Relaxed structures: Zr4SnSe5Te5

In Zr4SnSe5Te5, one Se atom in 20 (site 5 of 5) was replaced by P or S. All runs used one cell of 60 atoms, in which the atoms and the lattice relaxed.

Zr4SnSe5Te5 (P3m1), relaxed in r2SCAN+D3(BJ):
{"group": "P3m1", "cell": {"a": 3.896, "c": 32.441}, "sites": [["Se", "1b", "1/3", "2/3", 0.6484], ["Se", "1b", "1/3", "2/3", 0.8482], ["Se", "1c", "2/3", "1/3", 0.3551], ["Se", "1c", "2/3", "1/3", 0.5548], ["Se", "1c", "2/3", "1/3", 0.9417], ["Sn", "1a", 0, 0, 0.9897], ["Te", "1b", "1/3", "2/3", 0.0457], ["Te", "1b", "1/3", "2/3", 0.2585], ["Te", "1b", "1/3", "2/3", 0.4574], ["Te", "1c", "2/3", "1/3", 0.1468], ["Te", "1c", "2/3", "1/3", 0.746], ["Zr", "1a", 0, 0, 0.2026], ["Zr", "1a", 0, 0, 0.4004], ["Zr", "1a", 0, 0, 0.6016], ["Zr", "1a", 0, 0, 0.8032]]}

Zr4SnSe5Te5 (P3m1), relaxed in rVV10:
{"group": "P3m1", "cell": {"a": 3.933, "c": 32.58}, "sites": [["Se", "1b", "1/3", "2/3", 0.1516], ["Se", "1b", "1/3", "2/3", 0.3507], ["Se", "1c", "2/3", "1/3", 0.0613], ["Se", "1c", "2/3", "1/3", 0.446], ["Se", "1c", "2/3", "1/3", 0.645], ["Sn", "1a", 0, 0, 0.012], ["Te", "1b", "1/3", "2/3", 0.5411], ["Te", "1b", "1/3", "2/3", 0.7398], ["Te", "1b", "1/3", "2/3", 0.9528], ["Te", "1c", "2/3", "1/3", 0.2554], ["Te", "1c", "2/3", "1/3", 0.8531], ["Zr", "1a", 0, 0, 0.1974], ["Zr", "1a", 0, 0, 0.3983], ["Zr", "1a", 0, 0, 0.5991], ["Zr", "1a", 0, 0, 0.7964]]}

P substituting for Se (site 5 of 5) in Zr4SnSe5Te5 (P3m1), 1 in 20, relaxed in r2SCAN+D3(BJ):
{"group": "P3m1", "cell": {"a": 7.772, "c": 32.451}, "sites": [["P", "1a", 0, 0, 0.8457], ["Se", "1a", 0, 0, 0.6486], ["Se", "1c", "2/3", "1/3", 0.355], ["Se", "1c", "2/3", "1/3", 0.5548], ["Se", "1c", "2/3", "1/3", 0.9409], ["Se", "3d", 0.0016, 0.5008, 0.8495], ["Se", "3d", 0.166, 0.3319, 0.9406], ["Se", "3d", 0.1666, 0.3332, 0.5547], ["Se", "3d", 0.1667, 0.3334, 0.355], ["Se", "3d", 0.5, 0.0001, 0.6486], ["Sn", "1b", "1/3", "2/3", 0.9882], ["Sn", "3d", 0.3331, 0.1666, 0.9887], ["Te", "1a", 0, 0, 0.0454], ["Te", "1a", 0, 0, 0.2583], ["Te", "1a", 0, 0, 0.4575], ["Te", "1c", "2/3", "1/3", 0.1463], ["Te", "1c", "2/3", "1/3", 0.7475], ["Te", "3d", 0.0006, 0.5003, 0.0452], ["Te", "3d", 0.1667, 0.3334, 0.1463], ["Te", "3d", 0.1676, 0.3352, 0.7465], ["Te", "3d", 0.5, 0, 0.2583], ["Te", "3d", 0.5, 0, 0.4575], ["Zr", "1b", "1/3", "2/3", 0.2023], ["Zr", "1b", "1/3", "2/3", 0.4004], ["Zr", "1b", "1/3", "2/3", 0.602], ["Zr", "1b", "1/3", "2/3", 0.8048], ["Zr", "3d", 0.3234, 0.1617, 0.8055], ["Zr", "3d", 0.3333, 0.1667, 0.6019], ["Zr", "3d", 0.3333, 0.1667, 0.4004], ["Zr", "3d", 0.3333, 0.1667, 0.2022]]}

P substituting for Se (site 5 of 5) in Zr4SnSe5Te5 (P3m1), 1 in 20, relaxed in rVV10:
{"group": "P3m1", "cell": {"a": 7.856, "c": 32.524}, "sites": [["P", "1a", 0, 0, 0.8455], ["Se", "1a", 0, 0, 0.6497], ["Se", "1c", "2/3", "1/3", 0.3549], ["Se", "1c", "2/3", "1/3", 0.5542], ["Se", "1c", "2/3", "1/3", 0.9382], ["Se", "3d", 0.0014, 0.5007, 0.8494], ["Se", "3d", 0.1652, 0.3303, 0.9376], ["Se", "3d", 0.1667, 0.3333, 0.5541], ["Se", "3d", 0.1667, 0.3334, 0.3549], ["Se", "3d", 0.5001, 0.0002, 0.6496], ["Sn", "1b", "1/3", "2/3", 0.9861], ["Sn", "3d", 0.3331, 0.1666, 0.9873], ["Te", "1a", 0, 0, 0.0469], ["Te", "1a", 0, 0, 0.26], ["Te", "1a", 0, 0, 0.459], ["Te", "1c", "2/3", "1/3", 0.1464], ["Te", "1c", "2/3", "1/3", 0.7461], ["Te", "3d", 0.0018, 0.5009, 0.0465], ["Te", "3d", 0.1667, 0.3334, 0.1464], ["Te", "3d", 0.1676, 0.3352, 0.7449], ["Te", "3d", 0.5, 0, 0.459], ["Te", "3d", 0.5, 0, 0.26], ["Zr", "1b", "1/3", "2/3", 0.2032], ["Zr", "1b", "1/3", "2/3", 0.401], ["Zr", "1b", "1/3", "2/3", 0.6023], ["Zr", "1b", "1/3", "2/3", 0.804], ["Zr", "3d", 0.3226, 0.1613, 0.8048], ["Zr", "3d", 0.3332, 0.1666, 0.602], ["Zr", "3d", 0.3333, 0.1667, 0.401], ["Zr", "3d", 0.3334, 0.1667, 0.2032]]}

S substituting for Se (site 5 of 5) in Zr4SnSe5Te5 (P3m1), 1 in 20, relaxed in r2SCAN+D3(BJ):
{"group": "P3m1", "cell": {"a": 7.786, "c": 32.435}, "sites": [["S", "1a", 0, 0, 0.8431], ["Se", "1a", 0, 0, 0.6487], ["Se", "1c", "2/3", "1/3", 0.3551], ["Se", "1c", "2/3", "1/3", 0.555], ["Se", "1c", "2/3", "1/3", 0.9415], ["Se", "3d", 0, 0.5, 0.6487], ["Se", "3d", 0.1659, 0.3318, 0.9413], ["Se", "3d", 0.1666, 0.3333, 0.555], ["Se", "3d", 0.1667, 0.3333, 0.3551], ["Se", "3d", 0.5002, 0.0003, 0.8488], ["Sn", "1b", "1/3", "2/3", 0.989], ["Sn", "3d", 0.3332, 0.1666, 0.9895], ["Te", "1a", 0, 0, 0.0457], ["Te", "1a", 0, 0, 0.2584], ["Te", "1a", 0, 0, 0.4574], ["Te", "1c", "2/3", "1/3", 0.1466], ["Te", "1c", "2/3", "1/3", 0.7471], ["Te", "3d", 0.0008, 0.5004, 0.0455], ["Te", "3d", 0.1667, 0.3334, 0.1466], ["Te", "3d", 0.1671, 0.3342, 0.7464], ["Te", "3d", 0.5, 0, 0.4575], ["Te", "3d", 0.5, 0, 0.2584], ["Zr", "1b", "1/3", "2/3", 0.2025], ["Zr", "1b", "1/3", "2/3", 0.4004], ["Zr", "1b", "1/3", "2/3", 0.6018], ["Zr", "1b", "1/3", "2/3", 0.8037], ["Zr", "3d", 0.3296, 0.1648, 0.804], ["Zr", "3d", 0.3333, 0.1667, 0.2025], ["Zr", "3d", 0.3333, 0.1667, 0.4004], ["Zr", "3d", 0.3334, 0.1667, 0.6019]]}

S substituting for Se (site 5 of 5) in Zr4SnSe5Te5 (P3m1), 1 in 20, relaxed in rVV10:
{"group": "P3m1", "cell": {"a": 7.859, "c": 32.567}, "sites": [["S", "1a", 0, 0, 0.8429], ["Se", "1a", 0, 0, 0.6497], ["Se", "1c", "2/3", "1/3", 0.355], ["Se", "1c", "2/3", "1/3", 0.5543], ["Se", "1c", "2/3", "1/3", 0.9386], ["Se", "3d", 0.165, 0.33, 0.9381], ["Se", "3d", 0.1666, 0.3333, 0.5543], ["Se", "3d", "1/6", 0.3333, 0.355], ["Se", "3d", 0.5, 0, 0.6496], ["Se", "3d", 0.5001, 0.0003, 0.8489], ["Sn", "1b", "1/3", "2/3", 0.9867], ["Sn", "3d", 0.3332, 0.1666, 0.9879], ["Te", "1a", 0, 0, 0.0472], ["Te", "1a", 0, 0, 0.2602], ["Te", "1a", 0, 0, 0.459], ["Te", "1c", "2/3", "1/3", 0.1467], ["Te", "1c", "2/3", "1/3", 0.7458], ["Te", "3d", 0, 0.5, 0.459], ["Te", "3d", 0.0018, 0.5009, 0.0468], ["Te", "3d", 0.1667, 0.3334, 0.1468], ["Te", "3d", 0.1671, 0.3343, 0.7449], ["Te", "3d", 0.5, 0.0001, 0.2602], ["Zr", "1b", "1/3", "2/3", 0.2035], ["Zr", "1b", "1/3", "2/3", 0.401], ["Zr", "1b", "1/3", "2/3", 0.602], ["Zr", "1b", "1/3", "2/3", 0.8031], ["Zr", "3d", 0.3292, 0.1646, 0.8035], ["Zr", "3d", 0.3333, 0.1667, 0.401], ["Zr", "3d", 0.3334, 0.1667, 0.2035], ["Zr", "3d", 0.3334, 0.1667, 0.602]]}
